Relaxed structures from a DFT study of interstitial H in MoSe2 (P63/mmc)

They can include metastable forms and reference structures, such as a clean host or a free molecule. Learned potentials proposed many of the starting structures, and made any amorphous part.

A periodic cell (HMo18Se36, charge +1), relaxed in r2SCAN+rVV10:
55
Lattice="9.916 0 0 4.958 8.5875 0 0 0 13.0926" pbc="T T T"
Se 1.663 0.981 1.603
Se 4.969 0.982 1.602
Se 8.273 0.981 1.602
Se 3.316 3.843 1.602
Se 6.621 3.843 1.602
Se 9.926 3.844 1.602
Se 4.968 6.706 1.602
Se 8.273 6.706 1.603
Se 11.579 6.706 1.603
Mo 3.311 1.93 3.258
Mo 6.615 1.93 3.258
Mo 9.921 1.93 3.258
Mo 4.963 4.792 3.258
Mo 8.268 4.792 3.258
Mo 11.574 4.792 3.258
Mo 6.615 7.655 3.259
Mo 9.921 7.655 3.258
Mo 13.226 7.655 3.258
Se 1.663 0.981 4.915
Se 4.969 0.981 4.914
Se 8.274 0.981 4.914
Se 3.317 3.843 4.914
Se 6.621 3.843 4.914
Se 9.926 3.843 4.914
Se 4.968 6.705 4.914
Se 8.274 6.705 4.914
Se 11.579 6.705 4.913
Se 3.311 1.931 8.141
Se 6.618 1.931 8.145
Se 9.923 1.958 8.125
Se 4.966 4.794 8.145
Se 8.273 4.794 8.14
Se 11.577 4.792 8.141
Se 6.643 7.639 8.124
Se 13.199 7.637 8.123
Se 9.923 7.657 8.142
H 0.019 0.03 9.815
Mo 1.669 0.983 9.805
Mo 4.967 0.98 9.805
Mo 8.272 0.973 9.806
Mo 3.314 3.841 9.805
Mo 6.632 3.848 9.806
Mo 9.93 3.851 9.805
Mo 4.965 6.706 9.805
Mo 8.284 6.703 9.805
Mo 11.574 6.7 9.806
Se 3.312 1.931 11.47
Se 6.619 1.929 11.466
Se 9.923 1.96 11.486
Se 4.966 4.793 11.467
Se 8.274 4.794 11.471
Se 11.577 4.79 11.47
Se 6.644 7.638 11.486
Se 13.201 7.637 11.487
Se 9.923 7.657 11.468

A periodic cell (HMo18Se36, atomic moments summing to 0.9 μB), relaxed in r2SCAN+rVV10:
55
Lattice="9.916 0 0 4.958 8.5875 0 0 0 13.0926" pbc="T T T"
Se 1.653 0.95 1.626
Se 4.958 0.953 1.626
Se 8.264 0.952 1.626
Se 3.304 3.815 1.628
Se 6.611 3.814 1.627
Se 9.918 3.813 1.628
Se 4.958 6.676 1.628
Se 8.265 6.676 1.627
Se 11.569 6.679 1.627
Mo 3.301 1.9 3.284
Mo 6.606 1.902 3.285
Mo 9.912 1.899 3.285
Mo 4.953 4.763 3.285
Mo 8.259 4.764 3.284
Mo 11.564 4.765 3.285
Mo 6.607 7.626 3.285
Mo 9.911 7.628 3.284
Mo 13.218 7.627 3.285
Se 1.655 0.95 4.942
Se 4.959 0.953 4.943
Se 8.265 0.952 4.943
Se 3.305 3.813 4.942
Se 6.613 3.814 4.941
Se 9.918 3.813 4.942
Se 4.96 6.676 4.943
Se 8.266 6.676 4.942
Se 11.57 6.679 4.941
Se 11.571 4.828 8.143
Se 6.61 7.574 8.136
Se 3.306 1.895 8.165
Se 6.616 1.905 8.174
Se 9.924 1.892 8.164
Se 4.952 4.756 8.163
Se 8.267 4.761 8.169
Se 9.91 7.639 8.168
Se 13.232 7.637 8.17
Mo 1.665 0.834 9.829
Mo 8.276 0.949 9.829
Mo 4.965 0.95 9.83
H 1.667 2.886 9.828
Mo 6.611 3.822 9.829
Mo 3.297 3.854 9.829
Mo 9.944 3.851 9.829
Mo 4.969 6.661 9.83
Mo 8.264 6.671 9.83
Mo 11.576 6.708 9.829
Se 3.308 1.894 11.494
Se 6.617 1.905 11.485
Se 9.924 1.891 11.494
Se 4.954 4.756 11.497
Se 8.268 4.76 11.49
Se 11.571 4.828 11.516
Se 6.611 7.575 11.525
Se 9.912 7.638 11.492
Se 13.232 7.637 11.49

A periodic cell (HMo18Se36, charge -1), relaxed in r2SCAN+rVV10:
55
Lattice="9.916 0 0 4.958 8.5875 0 0 0 13.0926" pbc="T T T"
Se 1.653 0.955 1.605
Se 4.955 0.956 1.599
Se 8.266 0.951 1.608
Se 3.306 3.817 1.602
Se 6.609 3.818 1.605
Se 9.912 3.82 1.604
Se 4.958 6.679 1.597
Se 8.267 6.683 1.599
Se 11.569 6.677 1.605
Mo 3.303 1.905 3.264
Mo 6.602 1.901 3.263
Mo 9.913 1.907 3.264
Mo 4.954 4.779 3.262
Mo 8.258 4.775 3.264
Mo 11.564 4.764 3.264
Mo 6.606 7.626 3.262
Mo 9.911 7.638 3.263
Mo 13.224 7.623 3.265
Se 1.655 0.953 4.925
Se 4.959 0.958 4.924
Se 8.268 0.952 4.92
Se 3.312 3.819 4.925
Se 6.611 3.818 4.923
Se 9.916 3.82 4.922
Se 4.963 6.68 4.929
Se 8.27 6.685 4.925
Se 11.568 6.678 4.925
Se 3.31 1.906 8.137
Se 9.905 1.974 8.117
Se 4.934 4.725 8.071
Se 8.261 4.789 8.135
Se 11.57 4.777 8.139
Se 6.594 7.62 8.148
Se 9.906 7.637 8.145
Se 13.221 7.582 8.114
Se 6.641 1.912 8.181
H 0.102 0.038 9.805
Mo 8.328 0.888 9.807
Mo 1.654 1.016 9.806
Mo 4.958 0.958 9.804
Mo 3.331 3.821 9.805
Mo 6.585 3.889 9.805
Mo 9.919 3.857 9.803
Mo 4.926 6.525 9.805
Mo 8.267 6.673 9.806
Mo 11.57 6.678 9.803
Se 6.64 1.911 11.428
Se 3.315 1.907 11.473
Se 9.912 1.978 11.49
Se 4.942 4.728 11.542
Se 8.264 4.789 11.476
Se 11.573 4.778 11.466
Se 6.605 7.62 11.469
Se 9.909 7.636 11.465
Se 13.218 7.582 11.496

A periodic cell (HMo18Se36, charge -1), relaxed in r2SCAN+rVV10:
55
Lattice="9.916 0 0 4.958 8.5875 0 0 0 13.0926" pbc="T T T"
Se 1.607 1.045 1.553
Se 4.894 0.989 1.617
Se 8.213 0.998 1.617
Se 6.553 3.827 1.599
Se 9.886 3.845 1.597
Se 3.247 3.866 1.601
Se 4.888 6.732 1.606
Se 8.207 6.713 1.617
Se 11.511 6.726 1.618
Mo 6.542 1.938 3.273
Mo 3.227 1.964 3.271
Mo 9.899 1.953 3.271
Mo 4.895 4.747 3.271
Mo 8.231 4.71 3.271
Mo 11.517 4.807 3.272
H 6.526 6.075 3.265
Mo 9.857 7.672 3.273
Mo 13.159 7.68 3.272
Mo 6.544 7.812 3.272
Se 4.891 0.989 4.926
Se 8.216 0.998 4.927
Se 6.552 3.828 4.944
Se 9.887 3.845 4.947
Se 3.25 3.865 4.942
Se 4.893 6.732 4.938
Se 8.206 6.714 4.927
Se 11.511 6.727 4.928
Se 1.608 1.045 4.989
Se 9.906 1.908 8.15
Se 9.91 7.635 8.148
Se 13.208 7.633 8.149
Se 3.295 1.911 8.15
Se 6.6 1.905 8.15
Se 4.952 4.776 8.152
Se 8.255 4.773 8.154
Se 11.559 4.771 8.151
Se 6.601 7.635 8.151
Mo 1.643 0.957 9.81
Mo 4.953 0.957 9.81
Mo 8.256 0.957 9.81
Mo 3.3 3.825 9.809
Mo 6.606 3.815 9.809
Mo 9.914 3.818 9.811
Mo 4.952 6.689 9.812
Mo 8.259 6.689 9.81
Mo 11.561 6.679 9.811
Se 3.296 1.911 11.467
Se 6.601 1.906 11.473
Se 9.906 1.909 11.47
Se 4.952 4.773 11.467
Se 8.254 4.772 11.465
Se 11.562 4.77 11.474
Se 6.603 7.636 11.473
Se 9.909 7.636 11.471
Se 13.209 7.634 11.471

A periodic cell (HMo38Se76, charge -1), relaxed in r2SCAN+rVV10:
115
Lattice="-11.5687 -8.5875 0 -13.2214 5.725 0 -6.6107 0 -13.0926" pbc="T T T"
Se -16.527 -7.635 -11.482
Se -24.788 -4.771 -11.481
Se -21.485 -4.773 -11.479
Se -18.179 -4.773 -11.481
Se -14.875 -4.772 -11.48
Se -26.441 -1.909 -11.479
Se -23.139 -1.906 -11.476
Se -19.833 -1.908 -11.481
Se -16.526 -1.907 -11.484
Se -13.221 -1.91 -11.483
Se -9.915 -1.911 -11.482
Se -24.793 0.954 -11.48
Se -21.485 0.953 -11.481
Se -18.178 0.954 -11.482
Se -14.872 0.953 -11.483
Se -11.568 0.952 -11.481
Se -8.266 0.954 -11.487
Se -19.834 3.817 -11.48
Se -16.528 3.817 -11.483
Mo -18.183 -6.684 -9.822
Mo -14.876 -6.682 -9.819
Mo -26.445 -3.819 -9.821
Mo -23.138 -3.816 -9.818
Mo -19.833 -3.815 -9.821
Mo -16.527 -3.812 -9.821
Mo -13.222 -3.816 -9.819
Mo -21.484 -0.953 -9.818
Mo -18.18 -0.954 -9.822
Mo -14.874 -0.955 -9.82
Mo -11.57 -0.954 -9.821
Mo -24.792 -0.949 -9.816
Mo -8.265 -0.948 -9.821
Mo -23.139 1.905 -9.819
Mo -19.834 1.906 -9.821
Mo -16.527 1.912 -9.822
Mo -13.221 1.907 -9.821
Mo -9.915 1.905 -9.819
Mo -18.179 4.771 -9.82
Se -16.528 -7.637 -8.159
Se -21.484 -4.772 -8.16
Se -18.179 -4.774 -8.163
Se -14.877 -4.772 -8.16
Se -11.572 -4.77 -8.154
Se -26.445 -1.911 -8.157
Se -23.139 -1.909 -8.157
Se -19.832 -1.909 -8.159
Se -16.528 -1.907 -8.16
Se -13.22 -1.908 -8.159
Se -9.916 -1.909 -8.16
Se -21.485 0.954 -8.158
Se -18.179 0.954 -8.162
Se -14.875 0.954 -8.161
Se -11.57 0.952 -8.159
Se -8.263 0.953 -8.154
Se -19.835 3.815 -8.161
Se -16.529 3.816 -8.157
Se -13.222 3.815 -8.16
Se -13.215 -3.815 -4.955
Se -16.525 -3.741 -4.973
Se -4.95 -1.028 -5.016
Se -18.156 -6.693 -4.929
Se -14.898 -6.694 -4.921
Se -11.58 -6.683 -4.935
Se -23.129 -3.818 -4.928
Se -19.82 -3.821 -4.944
Se -9.916 -3.823 -4.932
Se -21.481 -0.966 -4.941
Se -11.559 -0.953 -4.932
Se -8.255 -0.959 -4.936
Se -18.182 -0.943 -4.939
Se -14.857 -0.937 -4.938
Se -19.837 1.903 -4.927
Se -16.521 1.901 -4.93
Se -13.209 1.911 -4.94
Se -9.898 1.905 -4.94
Se -14.873 4.766 -4.934
Mo -13.222 -7.645 -3.274
H -16.485 -5.614 -3.271
Mo -21.463 -4.778 -3.274
Mo -11.581 -4.774 -3.275
Mo -8.267 -4.794 -3.275
Mo -18.147 -4.725 -3.275
Mo -14.884 -4.699 -3.274
Mo -23.135 -1.904 -3.275
Mo -19.826 -1.916 -3.274
Mo -16.522 -1.876 -3.275
Mo -13.216 -1.917 -3.275
Mo -9.907 -1.914 -3.275
Mo -6.572 -1.903 -3.274
Mo -4.971 0.749 -3.274
Mo -18.179 0.947 -3.275
Mo -8.26 0.945 -3.274
Mo -14.857 0.959 -3.275
Mo -11.556 0.959 -3.274
Mo -16.553 3.811 -3.274
Mo -13.218 3.808 -3.274
Se -14.899 -6.693 -1.627
Se -11.58 -6.683 -1.613
Se -23.13 -3.818 -1.621
Se -19.821 -3.821 -1.604
Se -13.216 -3.815 -1.596
Se -9.917 -3.824 -1.617
Se -6.617 -3.823 -1.621
Se -16.526 -3.74 -1.575
Se -21.482 -0.966 -1.608
Se -11.56 -0.954 -1.618
Se -8.257 -0.959 -1.612
Se -18.182 -0.943 -1.61
Se -14.856 -0.938 -1.613
Se -16.52 1.901 -1.618
Se -13.209 1.911 -1.609
Se -9.899 1.905 -1.609
Se -6.588 1.894 -1.619
Se -14.875 4.766 -1.615
Se -4.952 -1.03 -1.532

A periodic cell (HMo38Se76, charge +1), relaxed in r2SCAN+rVV10:
115
Lattice="-11.5687 -8.5875 0 -13.2214 5.725 0 -6.6107 0 -13.0926" pbc="T T T"
Se -16.527 -7.634 -11.479
Se -24.791 -4.771 -11.478
Se -21.485 -4.772 -11.479
Se -18.18 -4.771 -11.479
Se -14.874 -4.772 -11.479
Se -26.443 -1.909 -11.479
Se -23.138 -1.909 -11.479
Se -19.833 -1.909 -11.479
Se -16.528 -1.909 -11.478
Se -13.222 -1.909 -11.478
Se -9.917 -1.91 -11.478
Se -24.791 0.953 -11.479
Se -21.486 0.953 -11.479
Se -18.181 0.953 -11.479
Se -14.875 0.953 -11.478
Se -11.569 0.954 -11.478
Se -8.264 0.954 -11.479
Se -19.833 3.816 -11.479
Se -16.528 3.816 -11.479
Mo -18.179 -6.679 -9.82
Mo -14.874 -6.679 -9.82
Mo -26.443 -3.816 -9.819
Mo -23.137 -3.816 -9.819
Mo -19.832 -3.817 -9.82
Mo -16.526 -3.817 -9.819
Mo -13.221 -3.817 -9.819
Mo -24.79 -0.955 -9.819
Mo -21.485 -0.955 -9.819
Mo -18.18 -0.954 -9.819
Mo -14.875 -0.954 -9.819
Mo -11.569 -0.954 -9.819
Mo -8.264 -0.954 -9.82
Mo -23.138 1.908 -9.819
Mo -19.833 1.908 -9.82
Mo -16.527 1.908 -9.819
Mo -13.222 1.909 -9.819
Mo -9.916 1.909 -9.819
Mo -18.18 4.771 -9.82
Se -16.527 -7.634 -8.161
Se -21.485 -4.771 -8.16
Se -18.18 -4.771 -8.161
Se -14.874 -4.771 -8.16
Se -11.569 -4.772 -8.16
Se -26.443 -1.909 -8.16
Se -23.138 -1.909 -8.16
Se -19.833 -1.909 -8.16
Se -16.527 -1.909 -8.16
Se -13.222 -1.909 -8.16
Se -9.917 -1.909 -8.161
Se -21.485 0.953 -8.16
Se -18.18 0.953 -8.16
Se -14.874 0.954 -8.16
Se -11.569 0.954 -8.16
Se -8.264 0.954 -8.161
Se -19.833 3.816 -8.161
Se -16.527 3.816 -8.161
Se -13.222 3.817 -8.16
Se -18.178 -6.644 -4.955
Se -8.295 -0.975 -4.953
Se -4.925 -0.975 -4.955
Se -14.878 -6.685 -4.937
Se -11.573 -6.688 -4.933
Se -23.129 -3.82 -4.934
Se -19.833 -3.806 -4.936
Se -16.527 -3.807 -4.936
Se -13.229 -3.825 -4.934
Se -9.927 -3.827 -4.935
Se -14.874 -0.957 -4.936
Se -11.578 -0.961 -4.935
Se -21.488 -0.95 -4.934
Se -18.181 -0.947 -4.935
Se -19.834 1.911 -4.937
Se -16.517 1.9 -4.936
Se -13.212 1.902 -4.934
Se -9.91 1.904 -4.938
Se -14.861 4.763 -4.936
Mo -13.229 -7.644 -3.273
Mo -21.474 -4.777 -3.273
Mo -18.181 -4.756 -3.273
Mo -14.886 -4.778 -3.273
Mo -11.578 -4.78 -3.273
Mo -8.267 -4.764 -3.273
Mo -23.137 -1.911 -3.273
Mo -19.834 -1.9 -3.273
Mo -16.529 -1.902 -3.273
Mo -13.228 -1.916 -3.272
Mo -9.929 -1.919 -3.272
Mo -6.609 -1.909 -3.272
H -6.618 -0.003 -3.272
Mo -14.866 0.949 -3.273
Mo -11.559 0.945 -3.272
Mo -4.96 0.949 -3.273
Mo -18.179 0.962 -3.273
Mo -8.261 0.952 -3.273
Mo -16.511 3.805 -3.273
Mo -13.211 3.809 -3.273
Se -14.878 -6.685 -1.608
Se -11.573 -6.688 -1.612
Se -23.129 -3.82 -1.612
Se -19.833 -3.805 -1.609
Se -16.527 -3.807 -1.609
Se -13.229 -3.824 -1.611
Se -9.927 -3.827 -1.61
Se -6.612 -3.814 -1.608
Se -14.874 -0.956 -1.609
Se -11.578 -0.961 -1.61
Se -8.294 -0.975 -1.591
Se -4.924 -0.975 -1.59
Se -21.487 -0.95 -1.611
Se -18.181 -0.947 -1.611
Se -16.517 1.9 -1.61
Se -13.212 1.902 -1.611
Se -9.91 1.904 -1.607
Se -6.609 1.944 -1.59
Se -14.861 4.763 -1.61

A periodic cell (HMo38Se76, charge -1), relaxed in r2SCAN+rVV10:
115
Lattice="-11.5687 -8.5875 0 -13.2214 5.725 0 -6.6107 0 -13.0926" pbc="T T T"
Se -16.527 -7.633 -11.483
Se -24.79 -4.771 -11.482
Se -21.485 -4.771 -11.482
Se -18.18 -4.771 -11.483
Se -14.874 -4.77 -11.484
Se -26.443 -1.908 -11.484
Se -23.138 -1.907 -11.483
Se -19.833 -1.908 -11.483
Se -16.527 -1.907 -11.483
Se -13.222 -1.908 -11.483
Se -9.917 -1.907 -11.482
Se -24.791 0.955 -11.483
Se -21.485 0.955 -11.482
Se -18.18 0.955 -11.482
Se -14.875 0.955 -11.482
Se -11.569 0.955 -11.483
Se -8.263 0.953 -11.483
Se -19.832 3.817 -11.482
Se -16.528 3.817 -11.482
Mo -18.18 -6.679 -9.821
Mo -14.874 -6.679 -9.822
Mo -26.443 -3.815 -9.821
Mo -23.138 -3.816 -9.82
Mo -19.832 -3.817 -9.821
Mo -16.527 -3.816 -9.821
Mo -13.223 -3.816 -9.821
Mo -24.791 -0.954 -9.821
Mo -21.485 -0.954 -9.821
Mo -18.18 -0.954 -9.821
Mo -14.874 -0.954 -9.82
Mo -11.569 -0.953 -9.821
Mo -8.264 -0.954 -9.82
Mo -23.138 1.909 -9.82
Mo -19.832 1.91 -9.82
Mo -16.527 1.909 -9.82
Mo -13.222 1.908 -9.82
Mo -9.916 1.908 -9.82
Mo -18.18 4.772 -9.82
Se -16.527 -7.632 -8.159
Se -21.485 -4.771 -8.158
Se -18.179 -4.771 -8.159
Se -14.874 -4.771 -8.159
Se -11.57 -4.771 -8.159
Se -26.442 -1.908 -8.158
Se -23.137 -1.908 -8.158
Se -19.832 -1.909 -8.159
Se -16.527 -1.908 -8.158
Se -13.222 -1.908 -8.159
Se -9.917 -1.908 -8.158
Se -21.485 0.954 -8.159
Se -18.18 0.954 -8.158
Se -14.875 0.954 -8.159
Se -11.569 0.954 -8.157
Se -8.263 0.954 -8.158
Se -19.832 3.817 -8.157
Se -16.527 3.818 -8.159
Se -13.221 3.817 -8.158
Se -18.202 -6.699 -4.957
Se -14.84 -6.7 -4.959
Se -16.521 -3.78 -4.962
Se -4.955 -0.957 -4.951
Se -11.556 -6.685 -4.94
Se -23.126 -3.821 -4.936
Se -19.824 -3.821 -4.947
Se -13.223 -3.825 -4.943
Se -9.916 -3.824 -4.937
Se -21.474 -0.958 -4.936
Se -11.569 -0.962 -4.935
Se -8.265 -0.963 -4.939
Se -18.177 -0.946 -4.939
Se -14.868 -0.949 -4.939
Se -19.829 1.913 -4.936
Se -16.524 1.914 -4.935
Se -13.216 1.905 -4.939
Se -9.917 1.902 -4.938
Se -14.862 4.764 -4.938
Mo -13.201 -7.646 -3.274
H -16.53 -5.718 -3.274
Mo -21.47 -4.776 -3.274
Mo -18.18 -4.76 -3.274
Mo -14.869 -4.771 -3.274
Mo -11.571 -4.779 -3.274
Mo -8.26 -4.773 -3.274
Mo -23.127 -1.913 -3.274
Mo -19.819 -1.917 -3.274
Mo -16.523 -1.892 -3.274
Mo -13.225 -1.918 -3.274
Mo -9.914 -1.917 -3.274
Mo -6.604 -1.901 -3.274
Mo -11.568 0.948 -3.274
Mo -8.271 0.939 -3.274
Mo -4.949 0.926 -3.274
Mo -18.177 0.958 -3.274
Mo -14.869 0.955 -3.274
Mo -16.526 3.826 -3.274
Mo -13.212 3.81 -3.274
Se -14.84 -6.7 -1.588
Se -11.556 -6.686 -1.608
Se -23.126 -3.822 -1.612
Se -19.823 -3.821 -1.602
Se -16.521 -3.78 -1.586
Se -13.222 -3.825 -1.605
Se -9.915 -3.824 -1.611
Se -6.608 -3.813 -1.612
Se -21.473 -0.958 -1.612
Se -11.568 -0.963 -1.612
Se -8.265 -0.963 -1.608
Se -4.954 -0.957 -1.596
Se -18.177 -0.947 -1.61
Se -14.869 -0.949 -1.609
Se -16.523 1.913 -1.613
Se -13.216 1.905 -1.609
Se -9.916 1.902 -1.61
Se -6.633 1.888 -1.591
Se -14.862 4.763 -1.609

A periodic cell (HMo38Se76, atomic moments summing to 0.9 μB), relaxed in r2SCAN+rVV10:
115
Lattice="-11.5687 -8.5875 0 -13.2214 5.725 0 -6.6107 0 -13.0926" pbc="T T T"
Se -16.527 -7.635 -11.481
Se -24.79 -4.772 -11.479
Se -21.486 -4.773 -11.479
Se -18.18 -4.772 -11.481
Se -14.875 -4.772 -11.48
Se -26.443 -1.909 -11.479
Se -23.139 -1.908 -11.478
Se -19.833 -1.909 -11.48
Se -16.527 -1.909 -11.481
Se -13.222 -1.91 -11.481
Se -9.917 -1.91 -11.48
Se -24.792 0.954 -11.479
Se -21.486 0.954 -11.48
Se -18.18 0.954 -11.481
Se -14.873 0.953 -11.481
Se -11.569 0.952 -11.48
Se -8.265 0.953 -11.482
Se -19.833 3.816 -11.48
Se -16.527 3.816 -11.481
Mo -18.18 -6.681 -9.82
Mo -14.875 -6.68 -9.819
Mo -26.443 -3.818 -9.82
Mo -23.137 -3.816 -9.819
Mo -19.832 -3.817 -9.82
Mo -16.527 -3.816 -9.82
Mo -13.222 -3.817 -9.819
Mo -24.791 -0.953 -9.818
Mo -21.485 -0.954 -9.819
Mo -18.18 -0.954 -9.821
Mo -14.874 -0.954 -9.82
Mo -11.57 -0.954 -9.82
Mo -8.264 -0.954 -9.82
Mo -23.138 1.907 -9.819
Mo -19.832 1.908 -9.82
Mo -16.526 1.909 -9.821
Mo -13.221 1.907 -9.82
Mo -9.916 1.907 -9.819
Mo -18.179 4.77 -9.82
Se -16.528 -7.635 -8.159
Se -21.485 -4.772 -8.159
Se -18.18 -4.773 -8.161
Se -14.876 -4.772 -8.16
Se -11.57 -4.771 -8.157
Se -26.444 -1.91 -8.158
Se -23.138 -1.909 -8.158
Se -19.832 -1.909 -8.16
Se -16.527 -1.908 -8.161
Se -13.222 -1.909 -8.159
Se -9.917 -1.909 -8.159
Se -21.485 0.954 -8.159
Se -18.179 0.954 -8.161
Se -14.874 0.954 -8.16
Se -11.569 0.953 -8.159
Se -8.263 0.953 -8.158
Se -19.834 3.816 -8.16
Se -16.527 3.816 -8.16
Se -13.222 3.816 -8.16
Se -16.524 -3.754 -4.965
Se -4.955 -1 -4.973
Se -18.18 -6.688 -4.943
Se -14.867 -6.685 -4.939
Se -11.57 -6.68 -4.933
Se -23.132 -3.817 -4.934
Se -19.824 -3.817 -4.943
Se -13.217 -3.814 -4.946
Se -9.915 -3.821 -4.934
Se -21.481 -0.96 -4.935
Se -11.563 -0.954 -4.934
Se -8.259 -0.961 -4.934
Se -18.181 -0.942 -4.938
Se -14.861 -0.94 -4.938
Se -19.835 1.903 -4.934
Se -16.52 1.906 -4.933
Se -13.212 1.912 -4.936
Se -9.905 1.909 -4.933
Se -14.872 4.767 -4.933
Mo -13.219 -7.643 -3.274
H -16.517 -5.679 -3.273
Mo -21.472 -4.768 -3.274
Mo -11.573 -4.77 -3.274
Mo -8.262 -4.781 -3.274
Mo -18.157 -4.728 -3.274
Mo -14.883 -4.717 -3.274
Mo -23.134 -1.909 -3.274
Mo -19.824 -1.914 -3.274
Mo -16.521 -1.879 -3.274
Mo -13.22 -1.911 -3.274
Mo -9.913 -1.914 -3.274
Mo -6.6 -1.916 -3.274
Mo -4.958 0.835 -3.274
Mo -8.26 0.942 -3.274
Mo -18.179 0.955 -3.274
Mo -14.864 0.957 -3.274
Mo -11.561 0.955 -3.274
Mo -16.533 3.809 -3.274
Mo -13.216 3.814 -3.274
Se -14.868 -6.684 -1.609
Se -11.57 -6.68 -1.615
Se -23.132 -3.816 -1.614
Se -19.825 -3.817 -1.605
Se -16.524 -3.754 -1.583
Se -13.217 -3.814 -1.603
Se -9.915 -3.821 -1.614
Se -6.613 -3.823 -1.614
Se -21.481 -0.96 -1.612
Se -11.563 -0.954 -1.615
Se -8.259 -0.961 -1.614
Se -4.955 -1 -1.574
Se -18.18 -0.942 -1.61
Se -14.861 -0.94 -1.61
Se -16.519 1.906 -1.615
Se -13.212 1.912 -1.612
Se -9.906 1.909 -1.615
Se -6.612 1.9 -1.605
Se -14.872 4.768 -1.615

A periodic cell (HMo18Se36, charge -1), relaxed in r2SCAN+rVV10:
55
Lattice="9.916 0 0 4.958 8.5875 0 0 0 13.0926" pbc="T T T"
H 1.623 2.405 0.465
Se 1.674 1.047 1.505
Se 4.991 0.933 1.626
Se 8.284 0.935 1.631
Se 3.352 3.83 1.632
Se 6.647 3.819 1.639
Se 9.95 3.812 1.619
Se 5.015 6.688 1.65
Se 11.599 6.668 1.626
Se 8.269 6.679 1.655
Mo 3.314 1.897 3.254
Mo 6.63 1.899 3.283
Mo 9.961 1.895 3.26
Mo 4.996 4.765 3.307
Mo 8.295 4.757 3.312
Mo 11.6 4.759 3.281
Mo 9.944 7.606 3.288
Mo 13.247 7.605 3.287
Mo 6.645 7.605 3.366
Se 4.983 0.939 4.933
Se 8.29 0.939 4.932
Se 1.688 0.956 4.94
Se 3.333 3.793 4.938
Se 9.959 3.791 4.941
Se 11.6 6.665 4.947
Se 6.646 3.794 4.957
Se 4.974 6.665 4.974
Se 8.309 6.655 4.974
Se 6.639 1.902 8.144
Se 9.949 7.62 8.149
Se 13.248 7.62 8.146
Se 3.335 1.898 8.151
Se 9.945 1.898 8.15
Se 4.99 4.763 8.152
Se 8.296 4.761 8.152
Se 11.598 4.756 8.152
Se 6.641 7.625 8.152
Mo 4.995 0.945 9.802
Mo 8.29 0.945 9.8
Mo 1.685 0.95 9.812
Mo 3.339 3.809 9.811
Mo 6.647 3.809 9.808
Mo 9.95 3.806 9.814
Mo 4.991 6.676 9.809
Mo 8.298 6.673 9.809
Mo 11.603 6.668 9.807
Se 3.341 1.897 11.464
Se 6.64 1.898 11.466
Se 9.937 1.894 11.467
Se 4.991 4.762 11.467
Se 8.295 4.761 11.469
Se 11.602 4.753 11.476
Se 6.642 7.623 11.467
Se 9.949 7.624 11.466
Se 13.25 7.624 11.468

A periodic cell (HMo18Se36, charge +1), relaxed in r2SCAN+rVV10:
55
Lattice="9.916 0 0 4.958 8.5875 0 0 0 13.0926" pbc="T T T"
Se 1.637 0.936 1.632
Se 4.942 0.936 1.632
Se 8.247 0.936 1.632
Se 3.29 3.799 1.632
Se 6.595 3.799 1.631
Se 9.9 3.799 1.632
Se 4.943 6.661 1.632
Se 8.247 6.661 1.631
Se 11.553 6.662 1.632
Mo 3.283 1.883 3.288
Mo 6.588 1.884 3.288
Mo 9.894 1.883 3.288
Mo 4.936 4.746 3.288
Mo 8.241 4.746 3.288
Mo 11.547 4.746 3.288
Mo 6.589 7.608 3.288
Mo 9.894 7.608 3.288
Mo 13.2 7.608 3.288
Se 1.637 0.936 4.944
Se 4.942 0.935 4.944
Se 8.248 0.935 4.944
Se 3.29 3.798 4.944
Se 6.595 3.799 4.944
Se 9.9 3.798 4.944
Se 4.943 6.66 4.944
Se 8.247 6.66 4.944
Se 11.553 6.661 4.944
Se 9.869 1.869 8.15
Se 3.314 1.87 8.15
Se 6.593 1.889 8.171
Se 4.938 4.748 8.172
Se 8.247 4.751 8.173
Se 11.55 4.78 8.151
Se 6.593 7.613 8.173
Se 9.901 7.614 8.17
Se 13.205 7.612 8.171
Mo 1.635 0.94 9.833
Mo 4.955 0.937 9.833
Mo 8.242 0.934 9.834
H 1.657 2.864 9.834
Mo 3.295 3.8 9.833
Mo 6.597 3.802 9.834
Mo 9.902 3.793 9.833
Mo 4.944 6.662 9.834
Mo 8.259 6.669 9.834
Mo 11.559 6.669 9.833
Se 3.314 1.869 11.516
Se 6.593 1.889 11.496
Se 9.87 1.868 11.517
Se 4.939 4.747 11.495
Se 8.248 4.75 11.494
Se 11.55 4.779 11.515
Se 6.594 7.612 11.494
Se 9.902 7.613 11.497
Se 13.205 7.61 11.495

A periodic cell (HMo18Se36, charge +1), relaxed in HSE06:
55
Lattice="9.916 0 0 4.958 8.5875 0 0 0 13.0926" pbc="T T T"
Se 1.662 0.98 1.624
Se 4.967 0.981 1.624
Se 8.272 0.98 1.624
Se 3.315 3.842 1.624
Se 6.62 3.842 1.624
Se 9.925 3.843 1.624
Se 4.967 6.705 1.624
Se 8.272 6.705 1.624
Se 11.577 6.705 1.624
Mo 3.311 1.93 3.258
Mo 6.615 1.93 3.258
Mo 9.921 1.93 3.258
Mo 4.963 4.792 3.258
Mo 8.268 4.793 3.258
Mo 11.574 4.792 3.258
Mo 6.616 7.655 3.259
Mo 9.921 7.655 3.258
Mo 13.226 7.655 3.258
Se 1.662 0.98 4.893
Se 4.967 0.98 4.893
Se 8.272 0.98 4.892
Se 3.315 3.842 4.893
Se 6.62 3.842 4.893
Se 9.925 3.842 4.892
Se 4.967 6.705 4.893
Se 8.273 6.705 4.893
Se 11.578 6.704 4.892
Se 9.924 1.959 8.147
Se 6.644 7.64 8.146
Se 13.201 7.638 8.145
Se 3.312 1.932 8.163
Se 6.619 1.932 8.166
Se 4.967 4.795 8.166
Se 8.274 4.795 8.161
Se 11.579 4.793 8.163
Se 9.925 7.658 8.164
H 0.019 0.03 9.815
Mo 1.669 0.983 9.805
Mo 4.966 0.98 9.805
Mo 8.272 0.973 9.806
Mo 3.314 3.841 9.805
Mo 6.632 3.847 9.806
Mo 9.93 3.851 9.805
Mo 4.965 6.706 9.805
Mo 8.284 6.702 9.805
Mo 11.573 6.7 9.806
Se 3.314 1.932 11.448
Se 6.62 1.931 11.445
Se 4.967 4.794 11.445
Se 8.275 4.795 11.449
Se 11.578 4.791 11.448
Se 9.924 7.658 11.447
Se 9.924 1.961 11.465
Se 6.645 7.639 11.464
Se 13.203 7.638 11.466
